Computed properties of Y3ScCu4 (P4/mmm)

This crystal was modelled from Y3ScIr4 (P4/mmm) by replacing Ir by Cu.

We optimised the atoms and lattice with plane-wave r2SCAN, keeping the symmetry. For comparison we relaxed it with the hybrid HSE06, PBEsol and the machine-learned potential PET-OMat-S.

Computing times, on virtual CPUs of a shared AMD EPYC server
Method | k-points | One run
r2SCAN | 12×12×3 | 72 s on 1 CPU
PBEsol | 12×12×3 | 48 s on 1 CPU
r2SCAN+SOC | 12×12×3 | 1.7 min on 2 CPUs
HSE06 | 10×10×3 | 45 s on 8 CPUs
PET-OMat-S | n/a | under 1 s on 1 CPU
One run is the wall time to compute the 8-atom cell from scratch, at fixed geometry with those k-points, plus any analysis of its bands, orbitals and charges, which differs between methods.

HSE06 tends to make a metal's bands too wide and its moments too large, so a GGA is often nearer to measurement. The density of states is a broadened average over interpolated bands, and can be 20% or more from the value at the Fermi level itself.

data_Y3ScCu4
_symmetry_space_group_name_H-M 'P4/mmm'
_symmetry_Int_Tables_number 123
_cell_length_a 3.406
_cell_length_b 3.406
_cell_length_c 13.634
_cell_angle_alpha 90
_cell_angle_beta 90
_cell_angle_gamma 90
loop_
_atom_site_label
_atom_site_fract_x
_atom_site_fract_y
_atom_site_fract_z
Sc1 0 0 0.5
Y1 0 0 0
Y2 0 0 0.2572
Cu1 0.5 0.5 0.1276
Cu2 0.5 0.5 0.3942

At 0 K, PBEsol finds an imaginary vibration in a supercell of 256 atoms, which may only come from too few k-points.

Property | Method and value
Formation energy (eV/atom) | r2SCAN gives −0.247, HSE06 gives −0.250, PBEsol gives −0.229, PET-OMat-S gives −0.250
Volume per atom (Å³) | r2SCAN gives 19.77, HSE06 gives 20.32, PBEsol gives 19.16, PET-OMat-S gives 19.94
Bulk modulus (GPa) | PBEsol gives 82, PET-OMat-S gives 73
Density of states at E_F (states/eV per atom) | r2SCAN gives 0.58, HSE06 gives 0.49, PBEsol gives 0.62
Shear modulus (GPa) | PBEsol gives 40, PET-OMat-S gives 33
Debye temperature from elasticity (K) | PBEsol gives 318, PET-OMat-S gives 292

It has no band gap in r2SCAN. It has none in HSE06 either.